Relaxed structures: SnSe

The crystal structure of SnSe was changed from Pnma to NiAs type, zinc blende or rocksalt. The composition was held, and the atoms and the lattice relaxed within each structure's symmetry.

SnSe (Pnma), relaxed in r2SCAN+rVV10 (VASP):
{"group": "Pnma", "cell": {"a": 11.565, "b": 4.13, "c": 4.549}, "sites": [["Se", "4c", 0.1466, 0.25, 0.5127], ["Sn", "4c", 0.1183, 0.75, 0.111]]}

SnSe (Pnma), relaxed in LDA (CP2K):
{"group": "Pnma", "cell": {"a": 11.386, "b": 4.106, "c": 4.39}, "sites": [["Se", "4c", 0.1433, 0.25, 0.523], ["Sn", "4c", 0.1186, 0.75, 0.1057]]}

SnSe (P63/mmc), unstable to distortion according to a learned potential, relaxed in r2SCAN+rVV10 (VASP):
{"group": "P6_3/mmc", "cell": {"a": 4.076, "c": 7.506}, "sites": [["Se", "2c", "1/3", "2/3", 0.25], ["Sn", "2a", 0, 0, 0]]}
